Crystal record: TiNbMoCu (P4mm)

TiNbMoCu was derived from TiNbRuCu (P4mm; itself made from TiRu by substitution) by replacing Ru by Mo.

We optimised the atoms and lattice with plane-wave PBEsol, keeping the symmetry. For comparison we relaxed it with the machine-learned potential MACE-MPA-0.

Computing times, on virtual CPUs of a shared Intel Xeon (Granite Rapids) server
Method | k-points | One run
PBEsol | 13×13×6 | 76 s on 1 CPU
r2SCAN | 13×13×6 | 84 s on 1 CPU
MACE-MPA-0 | n/a | under 1 s on 1 CPU
One run is the wall time to compute the 4-atom cell from scratch, at fixed geometry with those k-points, plus any analysis of its bands, orbitals and charges, which differs between methods.

The plasma energy is the unscreened one, from the bands' slopes on the Fermi surface, which was sampled on a fine grid of its own, and not on the k-mesh. It is not the plasmon's energy, which is shifted by transitions between bands. Among metals that have been measured, Drude fits to optical data mostly come within 10% of such values for simple and noble metals. They are up to about 40% lower for transition metals and their compounds, and lower still for strongly correlated ones. The mean over directions is a root mean square. The resistivity is only the part that phonons cause in a perfect, ordered crystal, by the Boltzmann equation with harmonic phonons and no thermal expansion. In tests, half of 39 compounds measured 1.2 to 2 times PBEsol's, in part from their defects. A third measured more, carbides often several times as much, and a few somewhat less. The mean over directions is the inverse of the mean conductivity, and is near a polycrystal's value.

Formation energy (eV/atom): PBEsol gives −0.070, MACE-MPA-0 gives −0.084
Volume per atom (Å³): PBEsol gives 15.11, MACE-MPA-0 gives 15.70
Resistivity from phonons at 300 K (mean over directions), in μΩ cm: PBEsol gives 33.9
Drude plasma energy (mean over directions), in eV: PBEsol gives 4.50

It has no band gap in PBEsol.

At 0 K, PBEsol finds no imaginary vibration in a supercell of 72 atoms.

{"space_group": "P4mm (No. 99)", "abc_angstrom": [3.205, 3.205, 5.884], "angles": [90, 90, 90], "sites": [["Ti", "1a", 0, 0, 0.5006], ["Cu", "1b", 0.5, 0.5, 0.744], ["Nb", "1a", 0, 0, 0.0033], ["Mo", "1b", 0.5, 0.5, 0.2521]]}